Computed properties of Li2HgGeS2Se2 (Fmm2)

This crystal was modelled from Ag2HgSiS2Se2 (Fmm2) by replacing Ag by Li, then replacing Si by Ge.

How was it computed?
We optimised the atoms and lattice with plane-wave HSE06 in our DFT code, keeping the symmetry. We then ran G0W0@r2SCAN (VASP) on the result. For comparison we relaxed it with r2SCAN (our DFT code).

Computing times, on virtual CPUs of a shared AMD EPYC server
Method | k-points | One run
HSE06 (our DFT code) | 4×4×4 | 74 s on 2 CPUs
r2SCAN (our DFT code) | 5×5×5 | 55 s on 1 CPU
revTPSS (VASP) | 5×5×5 | not given
G0W0@r2SCAN (VASP) | 3×3×3 | not given
One run is the wall time to compute the 8-atom cell from scratch, at fixed geometry with those k-points, plus any analysis of its bands, orbitals and charges, which differs between methods. Semilocal runs correct the energies, forces and stresses of HSE06 (our DFT code) for a coarse k-mesh, and a single run's time leaves them out.

The G0W0@r2SCAN k-mesh misses a band edge, which was reached by a step of 0.32 eV along the r2SCAN bands. Spin-orbit coupling is left out of the properties listed below, though the crystal holds Hg. The formation energy's elemental references include the S8 molecule.

Where are the atoms?
The crystal is orthorhombic (Fmm2). Its primitive cell in POSCAR format:
Li2HgGeS2Se2
1.0
0 4.0622 5.6776
3.9771 0 5.6776
3.9771 4.0622 0
Ge S Se Li Hg
1 2 2 2 1
Direct
0.2669 0.2669 0.7331
0.609 0.1644 0.391
0.1644 0.609 0.8356
0.3624 0.9109 0.0891
0.9109 0.3624 0.6376
0.5002 0.5002 0.9998
0.0002 0.0002 0.4998
0.7621 0.7621 0.2379

What does the calculation predict?
Property | HSE06 | G0W0@r2SCAN | r2SCAN
Band gap (eV) | 2.14 | 2.47 | 1.53
Formation energy (eV/atom) | −0.795 | n/a | −0.811
Volume per atom (Å³) | 22.93 | n/a | 22.92
Bulk modulus (GPa) | 39 | n/a | 39
Harmonic-mean electron mass (m_e) | n/a | n/a | 0.195
Shear modulus (GPa) | 18 | n/a | 17

In HSE06 the gap is direct.

What is known of its stability?
At 0 K, PBEsol in our DFT code finds no imaginary vibration at the zone centre.